Relaxed structures: Hf4ZnAlN2

Films of Hf4ZnAlN2 with (11-20) faces were cut to different thicknesses. Each has the bulk's composition, and bare surfaces. The in-plane lattice was held at the bulk's, and all atoms relaxed.

The (11-20) surface of Hf4ZnAlN2 (P-6m2), 4.8 Å film, relaxed in r2SCAN:
24
Lattice="14.0065 0 0 0 5.5477 0 0 0 16.1855" pbc="T T F"
Hf 2.36 0.831 6.513
Hf 11.646 0.831 6.513
Hf 4.586 2.881 6.529
Hf 9.421 2.881 6.529
N 3.456 4.628 6.62
N 10.55 4.628 6.62
Al 7.003 1.26 6.673
Zn 0 2.366 6.768
Hf 4.786 0.012 8.093
Hf 9.22 0.012 8.093
N 3.46 1.861 8.093
N 10.547 1.861 8.093
Hf 2.135 3.721 8.093
Al 7.003 3.684 8.093
Hf 11.872 3.721 8.093
Zn 0 5.541 8.093
Zn 0 2.366 9.417
Al 7.003 1.26 9.512
N 3.456 4.628 9.566
N 10.55 4.628 9.566
Hf 2.36 0.831 9.673
Hf 11.646 0.831 9.673
Hf 4.586 2.881 9.656
Hf 9.421 2.881 9.656

The (11-20) surface of Hf4ZnAlN2 (P-6m2), 4.8 Å film, relaxed in PBEsol:
24
Lattice="13.9415 0 0 0 5.5175 0 0 0 16.1855" pbc="T T F"
Hf 2.34 0.826 6.533
Hf 11.601 0.826 6.533
Hf 4.572 2.861 6.554
Hf 9.37 2.861 6.554
N 3.437 4.6 6.612
N 10.504 4.6 6.612
Al 6.971 1.217 6.673
Zn 0 2.391 6.762
Hf 4.741 0.022 8.093
Hf 9.201 0.022 8.093
N 3.433 1.855 8.093
N 10.508 1.855 8.093
Hf 2.138 3.694 8.093
Al 6.971 3.694 8.093
Hf 11.803 3.694 8.093
Zn 0 5.492 8.093
Zn 0 2.391 9.423
Al 6.971 1.217 9.513
Hf 4.572 2.861 9.632
Hf 9.37 2.861 9.632
N 3.437 4.6 9.574
N 10.504 4.6 9.574
Hf 2.34 0.826 9.652
Hf 11.601 0.826 9.652

The (11-20) surface of Hf4ZnAlN2 (P-6m2), 6.4 Å film, relaxed in r2SCAN:
32
Lattice="14.0065 0 0 0 5.5477 0 0 0 17.7783" pbc="T T F"
Hf 2.359 0.822 6.467
Hf 11.647 0.822 6.467
Hf 4.594 2.916 6.502
Hf 9.413 2.916 6.502
N 3.446 4.636 6.613
N 10.56 4.636 6.613
Al 7.003 1.299 6.953
Zn 0 2.185 7.532
Zn 0 5.303 7.615
Al 7.003 3.824 7.931
N 3.486 1.891 8.028
N 10.521 1.891 8.028
Hf 4.733 0.031 8.118
Hf 9.273 0.031 8.118
Hf 2.196 3.74 8.177
Hf 11.811 3.74 8.177
Hf 2.196 0.966 9.601
Hf 11.811 0.966 9.601
Hf 4.733 2.805 9.66
Hf 9.273 2.805 9.66
Al 7.003 1.05 9.847
N 3.486 4.665 9.75
N 10.521 4.665 9.75
Zn 0 2.529 10.163
Zn 0 4.959 10.246
Al 7.003 4.073 10.825
N 3.446 1.863 11.165
N 10.56 1.863 11.165
Hf 4.594 0.142 11.276
Hf 9.413 0.142 11.276
Hf 2.359 3.596 11.312
Hf 11.647 3.596 11.312

The (11-20) surface of Hf4ZnAlN2 (P-6m2), 6.4 Å film, relaxed in PBEsol:
32
Lattice="13.9415 0 0 0 5.5175 0 0 0 17.7783" pbc="T T F"
Hf 2.348 0.831 6.489
Hf 11.593 0.831 6.489
Hf 4.58 2.903 6.522
Hf 9.361 2.903 6.522
N 3.426 4.615 6.616
N 10.516 4.615 6.616
Al 6.971 1.263 6.931
Zn 0 2.175 7.547
Zn 0 5.263 7.619
Al 6.971 3.802 7.94
N 3.466 1.879 8.036
N 10.475 1.879 8.036
Hf 4.701 0.035 8.127
Hf 9.24 0.035 8.127
Hf 2.196 3.715 8.177
Hf 11.745 3.715 8.177
Hf 2.196 0.956 9.602
Hf 11.745 0.956 9.602
Hf 4.701 2.794 9.651
Hf 9.24 2.794 9.651
N 3.466 4.637 9.742
N 10.475 4.637 9.742
Al 6.971 1.043 9.838
Zn 0 2.504 10.159
Zn 0 4.934 10.232
Al 6.971 4.022 10.847
N 3.426 1.857 11.163
N 10.516 1.857 11.163
Hf 4.58 0.145 11.256
Hf 9.361 0.145 11.256
Hf 2.348 3.59 11.29
Hf 11.593 3.59 11.29

The (11-20) surface of Hf4ZnAlN2 (P-6m2), 8.0 Å film, relaxed in r2SCAN:
40
Lattice="14.0065 0 0 0 5.5477 0 0 0 19.3711" pbc="T T F"
Hf 2.343 0.84 6.482
Hf 11.663 0.84 6.482
Hf 4.603 2.894 6.485
Hf 9.403 2.894 6.485
N 3.435 4.626 6.587
N 10.572 4.626 6.587
Al 7.003 1.266 6.909
Zn 0 2.185 7.252
Al 7.003 3.829 7.917
Hf 4.715 0.025 8.065
Hf 9.292 0.025 8.065
N 3.485 1.881 8.058
N 10.521 1.881 8.058
Hf 2.214 3.7 8.08
Hf 11.793 3.7 8.08
Zn 0 5.402 8.141
Al 7.003 0.728 9.686
Hf 2.216 0.98 9.686
Hf 11.79 0.98 9.686
Hf 4.778 2.78 9.686
Hf 9.229 2.78 9.686
Zn 0 2.983 9.686
N 3.453 4.626 9.686
N 10.553 4.626 9.686
Zn 0 5.402 11.23
Hf 4.715 0.025 11.306
Hf 9.292 0.025 11.306
N 3.485 1.881 11.313
N 10.521 1.881 11.313
Hf 2.214 3.7 11.291
Hf 11.793 3.7 11.291
Al 7.003 3.829 11.454
Zn 0 2.185 12.12
Al 7.003 1.266 12.462
N 3.435 4.626 12.784
N 10.572 4.626 12.784
Hf 2.343 0.84 12.889
Hf 11.663 0.84 12.889
Hf 4.603 2.894 12.886
Hf 9.403 2.894 12.886

The (11-20) surface of Hf4ZnAlN2 (P-6m2), 8.0 Å film, relaxed in PBEsol:
40
Lattice="13.9415 0 0 0 5.5175 0 0 0 19.3711" pbc="T T F"
Hf 2.338 0.834 6.509
Hf 11.603 0.834 6.509
Hf 4.602 2.883 6.52
Hf 9.34 2.883 6.52
N 3.431 4.609 6.591
N 10.51 4.609 6.591
Al 6.971 1.189 6.8
Zn 0 2.176 7.285
Al 6.971 3.753 7.998
Hf 4.704 0.03 8.08
Hf 9.237 0.03 8.08
N 3.465 1.866 8.059
N 10.477 1.866 8.059
Hf 2.215 3.685 8.086
Hf 11.726 3.685 8.086
Zn 0 5.365 8.133
Al 6.971 0.861 9.686
Hf 2.211 0.97 9.686
Hf 11.731 0.97 9.686
Hf 4.705 2.769 9.686
Hf 9.237 2.769 9.686
Zn 0 2.994 9.686
N 3.44 4.613 9.686
N 10.502 4.613 9.686
Zn 0 5.365 11.238
Hf 4.704 0.03 11.291
Hf 9.237 0.03 11.291
N 3.465 1.866 11.312
N 10.477 1.866 11.312
Hf 2.215 3.685 11.285
Hf 11.726 3.685 11.285
Al 6.971 3.753 11.373
Zn 0 2.176 12.086
Al 6.971 1.189 12.571
N 3.431 4.609 12.781
N 10.51 4.609 12.781
Hf 2.338 0.834 12.862
Hf 11.603 0.834 12.862
Hf 4.602 2.883 12.851
Hf 9.34 2.883 12.851
